Relaxed structures: K2PtSe2

In K2PtSe2, a fraction x of the Se atoms was replaced by S. Every composition used one cell of 10 atoms with 4 of these sites, and the atoms and the lattice relaxed.

K2PtSe2 (Immm), relaxed in LDA (GPAW):
{"group": "Immm", "cell": {"a": 3.714, "b": 7.122, "c": 9.458}, "sites": [["K", "4i", 0, 0, 0.3001], ["Pt", "2b", 0, 0.5, 0.5], ["Se", "4g", 0, 0.2255, 0]]}

K2PtSe2 (Immm), relaxed in r2SCAN+SOC (our DFT code):
{"group": "Immm", "cell": {"a": 3.761, "b": 7.409, "c": 9.719}, "sites": [["K", "4i", 0, 0, 0.3005], ["Pt", "2b", 0, 0.5, 0.5], ["Se", "4g", 0, 0.2206, 0]]}

K2PtSe2 (started in Immm), relaxed in rev-vdW-DF2 (CP2K):
{"group": "C2/m", "cell": {"a": 10.447, "b": 7.337, "c": 3.798, "beta": 111.31}, "sites": [["K", "4i", 0.2024, 0.5, 0.7023], ["Pt", "2c", 0, 0, 0.5], ["Se", "4g", 0, 0.2259, 0]]}

K4Pt2Se3S (C2), relaxed in PBEsol (our DFT code):
{"group": "C2", "cell": {"a": 10.312, "b": 7.204, "c": 7.433, "beta": 111.17}, "sites": [["K", "4c", 0.1976, 0.494, 0.345], ["K", "4c", 0.2, 0.4974, 0.8529], ["Pt", "4c", 0.0003, 0.0066, 0.2466], ["S", "2a", 0, 0.2138, 0], ["Se", "2a", 0, 0.7774, 0], ["Se", "2b", 0, 0.2291, 0.5], ["Se", "2b", 0, 0.7837, 0.5]]}

K4Pt2Se3S (C2), relaxed in r2SCAN+SOC (our DFT code):
{"group": "C2", "cell": {"a": 10.344, "b": 7.341, "c": 7.447, "beta": 111.14}, "sites": [["K", "4c", 0.1969, 0.4943, 0.3447], ["K", "4c", 0.1992, 0.4977, 0.8525], ["Pt", "4c", 0.0003, 0.0061, 0.2467], ["S", "2a", 0, 0.213, 0], ["Se", "2a", 0, 0.7787, 0], ["Se", "2b", 0, 0.2276, 0.5], ["Se", "2b", 0, 0.7844, 0.5]]}

K2PtSeS (C2/c), relaxed in PBEsol (our DFT code):
{"group": "C2/c", "cell": {"a": 10.244, "b": 7.15, "c": 7.359, "beta": 111.31}, "sites": [["K", "8f", 0.1982, 0.4956, 0.5978], ["Pt", "4a", 0, 0, 0], ["S", "4e", 0, 0.2078, 0.25], ["Se", "4e", 0, 0.2295, 0.75]]}

K2PtSeS (C2/c), relaxed in LDA (GPAW):
{"group": "C2/c", "cell": {"a": 10.018, "b": 7.006, "c": 7.28, "beta": 111.53}, "sites": [["K", "8f", 0.1976, 0.496, 0.5977], ["Pt", "4a", 0, 0, 0], ["S", "4e", 0, 0.2113, 0.25], ["Se", "4e", 0, 0.2329, 0.75]]}

K2PtSeS (C2/c), relaxed in r2SCAN+SOC (our DFT code):
{"group": "C2/c", "cell": {"a": 10.277, "b": 7.281, "c": 7.372, "beta": 111.25}, "sites": [["K", "8f", 0.1975, 0.4957, 0.5975], ["Pt", "4a", 0, 0, 0], ["S", "4e", 0, 0.2076, 0.25], ["Se", "4e", 0, 0.228, 0.75]]}

K2PtSeS (C2/c), relaxed in rev-vdW-DF2 (CP2K):
{"group": "C2/c", "cell": {"a": 10.291, "b": 7.209, "c": 7.426, "beta": 111.39}, "sites": [["K", "8f", 0.2, 0.4958, 0.5989], ["Pt", "4a", 0, 0, 0], ["S", "4e", 0, 0.2109, 0.25], ["Se", "4e", 0, 0.2339, 0.75]]}

K4Pt2SeS3 (C2), relaxed in PBEsol (our DFT code):
{"group": "C2", "cell": {"a": 10.136, "b": 7.065, "c": 7.286, "beta": 111.13}, "sites": [["K", "4c", 0.1942, 0.4965, 0.3434], ["K", "4c", 0.1964, 0.4924, 0.851], ["Pt", "4c", 0.0003, 0.0073, 0.247], ["S", "2a", 0, 0.2226, 0], ["S", "2a", 0, 0.792, 0], ["S", "2b", 0, 0.2169, 0.5], ["Se", "2b", 0, 0.776, 0.5]]}

K4Pt2SeS3 (C2), relaxed in r2SCAN+SOC (our DFT code):
{"group": "C2", "cell": {"a": 10.174, "b": 7.192, "c": 7.3, "beta": 111.08}, "sites": [["K", "4c", 0.1937, 0.4969, 0.3431], ["K", "4c", 0.1959, 0.4928, 0.8508], ["Pt", "4c", 0.0003, 0.0068, 0.247], ["S", "2a", 0, 0.2215, 0], ["S", "2a", 0, 0.7922, 0], ["S", "2b", 0, 0.2163, 0.5], ["Se", "2b", 0, 0.777, 0.5]]}

K2PtS2 (Immm), relaxed in LDA (GPAW):
{"group": "Immm", "cell": {"a": 3.571, "b": 6.853, "c": 9.146}, "sites": [["K", "4i", 0, 0, 0.3072], ["Pt", "2b", 0, 0.5, 0.5], ["S", "4g", 0, 0.2198, 0]]}

K2PtS2 (Immm), relaxed in r2SCAN+SOC (our DFT code):
{"group": "Immm", "cell": {"a": 3.614, "b": 7.11, "c": 9.409}, "sites": [["K", "4i", 0, 0, 0.3069], ["Pt", "2b", 0, 0.5, 0.5], ["S", "4g", 0, 0.2163, 0]]}

K2PtS2 (Immm), relaxed in rev-vdW-DF2 (CP2K):
{"group": "Immm", "cell": {"a": 3.633, "b": 7.041, "c": 9.398}, "sites": [["K", "4i", 0, 0, 0.3049], ["Pt", "2b", 0, 0.5, 0.5], ["S", "4g", 0, 0.22, 0]]}
